Relaxed structures: YCu3O4

In YCu3O4, one O atom in 16 was replaced by F or P. All runs used one cell of 32 atoms, in which the atoms and the lattice relaxed.

YCu3O4 (Pm-3n), relaxed in r2SCAN:
{"group": "Pm-3n", "cell": {"a": 5.591}, "sites": [["Cu", "6c", 0, 0.5, 0.25], ["O", "8e", 0.25, 0.25, 0.25], ["Y", "2a", 0, 0, 0]]}

YCu3O4 (Pm-3n), relaxed in PBEsol:
{"group": "Pm-3n", "cell": {"a": 5.563}, "sites": [["Cu", "6c", 0, 0.5, 0.25], ["O", "8e", 0.25, 0.25, 0.25], ["Y", "2a", 0, 0, 0]]}

YCu3O4 (Pm-3n), relaxed in HSE06:
{"group": "Pm-3n", "cell": {"a": 5.601}, "sites": [["Cu", "6c", 0, 0.5, 0.25], ["O", "8e", 0.25, 0.25, 0.25], ["Y", "2a", 0, 0, 0]]}

YCu3O4 (Pm-3n), relaxed in HISS:
{"group": "Pm-3n", "cell": {"a": 5.583}, "sites": [["Cu", "6c", 0, 0.5, 0.25], ["O", "8e", 0.25, 0.25, 0.25], ["Y", "2a", 0, 0, 0]]}

F substituting for O in YCu3O4 (Pm-3n), 1 in 16, relaxed in r2SCAN:
{"group": "R32", "cell": {"a": 7.972, "c": 19.272}, "sites": [["Cu", "9d", 0, 0.2521, 0], ["Cu", "9e", 0, 0.2665, 0.5], ["Cu", "18f", 0.0072, 0.7503, 0.2493], ["F", "3b", 0, 0, 0.5], ["O", "3a", 0, 0, 0], ["O", "6c", 0, 0, 0.25], ["O", "9d", 0, 0.5016, 0], ["O", "9e", 0, 0.5148, 0.5], ["O", "18f", 0.0043, 0.4978, 0.2494], ["Y", "6c", 0, 0, 0.1241], ["Y", "6c", 0, 0, 0.3705]]}

F substituting for O in YCu3O4 (Pm-3n), 1 in 16, relaxed in PBEsol:
{"group": "R32", "cell": {"a": 7.929, "c": 19.197}, "sites": [["Cu", "9d", 0, 0.2518, 0], ["Cu", "9e", 0, 0.2669, 0.5], ["Cu", "18f", 0.0073, 0.7504, 0.2493], ["F", "3b", 0, 0, 0.5], ["O", "3a", 0, 0, 0], ["O", "6c", 0, 0, 0.25], ["O", "9d", 0, 0.5012, 0], ["O", "9e", 0, 0.5152, 0.5], ["O", "18f", 0.0041, 0.4975, 0.2494], ["Y", "6c", 0, 0, 0.1242], ["Y", "6c", 0, 0, 0.3705]]}

F substituting for O in YCu3O4 (Pm-3n), 1 in 16, relaxed in HSE06:
{"group": "R32", "cell": {"a": 8.013, "c": 19.204}, "sites": [["Cu", "9d", 0, 0.2529, 0], ["Cu", "9e", 0, 0.2693, 0.5], ["Cu", "18f", 0.0073, 0.7498, 0.2497], ["F", "3b", 0, 0, 0.5], ["O", "3a", 0, 0, 0], ["O", "6c", 0, 0, 0.2504], ["O", "9d", 0, 0.5016, 0], ["O", "9e", 0, 0.5196, 0.5], ["O", "18f", 0.0039, 0.4979, 0.2503], ["Y", "6c", 0, 0, 0.1239], ["Y", "6c", 0, 0, 0.3716]]}

F substituting for O in YCu3O4 (Pm-3n), 1 in 16, relaxed in HISS:
{"group": "R32", "cell": {"a": 7.996, "c": 19.098}, "sites": [["Cu", "9d", 0, 0.2531, 0], ["Cu", "9e", 0, 0.2718, 0.5], ["Cu", "18f", 0.0076, 0.7502, 0.25], ["F", "3b", 0, 0, 0.5], ["O", "3a", 0, 0, 0], ["O", "6c", 0, 0, 0.2506], ["O", "9d", 0, 0.5005, 0], ["O", "9e", 0, 0.5237, 0.5], ["O", "18f", 0.004, 0.4993, 0.2512], ["Y", "6c", 0, 0, 0.1239], ["Y", "6c", 0, 0, 0.3732]]}

P substituting for O in YCu3O4 (Pm-3n), 1 in 16, relaxed in r2SCAN:
{"group": "R32", "cell": {"a": 7.945, "c": 19.921}, "sites": [["Cu", "9d", 0, 0.2481, 0], ["Cu", "9e", 0, 0.2718, 0.5], ["Cu", "18f", 0.0078, 0.7482, 0.2484], ["O", "3a", 0, 0, 0], ["O", "6c", 0, 0, 0.2461], ["O", "9d", 0, 0.5067, 0], ["O", "9e", 0, 0.5182, 0.5], ["O", "18f", 0.0103, 0.4929, 0.749], ["P", "3b", 0, 0, 0.5], ["Y", "6c", 0, 0, 0.1237], ["Y", "6c", 0, 0, 0.3633]]}

P substituting for O in YCu3O4 (Pm-3n), 1 in 16, relaxed in PBEsol:
{"group": "R32", "cell": {"a": 7.897, "c": 19.836}, "sites": [["Cu", "9d", 0, 0.2724, 0], ["Cu", "9e", 0, 0.2485, 0.5], ["Cu", "18f", 0.0091, 0.7491, 0.7483], ["O", "3b", 0, 0, 0.5], ["O", "6c", 0, 0, 0.2542], ["O", "9d", 0, 0.5189, 0], ["O", "9e", 0, 0.5058, 0.5], ["O", "18f", 0.0088, 0.4931, 0.249], ["P", "3a", 0, 0, 0], ["Y", "6c", 0, 0, 0.1368], ["Y", "6c", 0, 0, 0.3764]]}

P substituting for O in YCu3O4 (Pm-3n), 1 in 16, relaxed in HSE06:
{"group": "R32", "cell": {"a": 7.978, "c": 19.882}, "sites": [["Cu", "9d", 0, 0.25, 0], ["Cu", "9e", 0, 0.2731, 0.5], ["Cu", "18f", 0.0086, 0.7476, 0.2479], ["O", "3a", 0, 0, 0], ["O", "6c", 0, 0, 0.2463], ["O", "9d", 0, 0.5115, 0], ["O", "9e", 0, 0.5206, 0.5], ["O", "18f", 0.0084, 0.4883, 0.7507], ["P", "3b", 0, 0, 0.5], ["Y", "6c", 0, 0, 0.123], ["Y", "6c", 0, 0, 0.3619]]}

P substituting for O in YCu3O4 (Pm-3n), 1 in 16, relaxed in HISS:
{"group": "R32", "cell": {"a": 7.96, "c": 19.788}, "sites": [["Cu", "9d", 0, 0.2734, 0], ["Cu", "9e", 0, 0.2513, 0.5], ["Cu", "18f", 0.0078, 0.7471, 0.7479], ["O", "3b", 0, 0, 0.5], ["O", "6c", 0, 0, 0.2538], ["O", "9d", 0, 0.521, 0], ["O", "9e", 0, 0.5143, 0.5], ["O", "18f", 0.0067, 0.4862, 0.2516], ["P", "3a", 0, 0, 0], ["Y", "6c", 0, 0, 0.1383], ["Y", "6c", 0, 0, 0.3775]]}
